Cd6SnSiNF (F-43m)

Cd6SnSiNF was modelled from Ca6Sn2NF (Fm-3m) by replacing 50% of the Sn by Si in an ordered pattern, then replacing Ca by Cd.

The geometry is from r2SCAN (our DFT code, 500 eV cutoff) under symmetry constraints. Values from the hybrid HSE06 (our DFT code), PBEsol (our DFT code) and the machine-learned potential PET-MAD-S 1.6 follow a separate relaxation.

Computing times, on virtual CPUs of a shared AMD EPYC server
Method | k-points | One run
r2SCAN (our DFT code) | 6×6×6 | 52 s on 1 CPU
r2SCAN (VASP) | 6×6×6 | not given
PBEsol (our DFT code) | 6×6×6 | 35 s on 1 CPU
r2SCAN+SOC (our DFT code) | 6×6×6 | 64 s on 2 CPUs
HISS (our DFT code) | 6×6×6 | 80 s on 8 CPUs
HSE06 (our DFT code) | 6×6×6 | 72 s on 8 CPUs
PET-MAD-S 1.6 | n/a | under 1 s on 1 CPU
One run is the wall time to compute the 10-atom cell from scratch, at fixed geometry with those k-points, plus any analysis of its bands, orbitals and charges, which differs between methods.

A machine-learned potential finds that this structure, once disturbed, distorts and gains at least 227 meV per atom. HSE06 tends to make a metal's bands too wide and its moments too large, so a GGA is often nearer to measurement. The density of states is a broadened average over interpolated bands, and can be 20% or more from the value at the Fermi level itself.

Method | Formation energy (eV/atom) | Volume per atom (Å³) | Density of states at E_F (states/eV per atom) | Highest phonon at Γ (cm⁻¹)
r2SCAN | 0.142 | 20.10 | 0.30 | n/a
HSE06 | 0.212 | 20.27 | 0.27 | 353
PBEsol | 0.177 | 19.66 | 0.34 | 346
PET-MAD-S 1.6 | 0.130 | 20.03 | n/a | 374

It has no band gap in r2SCAN. It has none in HISS or HSE06 either. With 8×8×8 k-points in place of 6×6×6, r2SCAN gives a density of states at E_F of 0.33 states/eV per atom.

At 0 K, r2SCAN finds a vibration that is very soft or unstable. In r2SCAN it is unstable against its elements.

The crystal is cubic (F-43m). Its primitive cell in extended XYZ format, in Å:
10
Lattice="0 4.6496 4.6496 4.6496 0 4.6496 4.6496 4.6496 0" pbc="T T T"
N 0 0 0
F 4.65 4.65 4.65
Cd 2.284 4.65 4.65
Cd 7.015 4.65 4.65
Cd 4.65 2.284 4.65
Cd 4.65 7.015 4.65
Cd 4.65 4.65 2.284
Cd 4.65 4.65 7.015
Si 2.325 2.325 2.325
Sn 6.974 6.974 6.974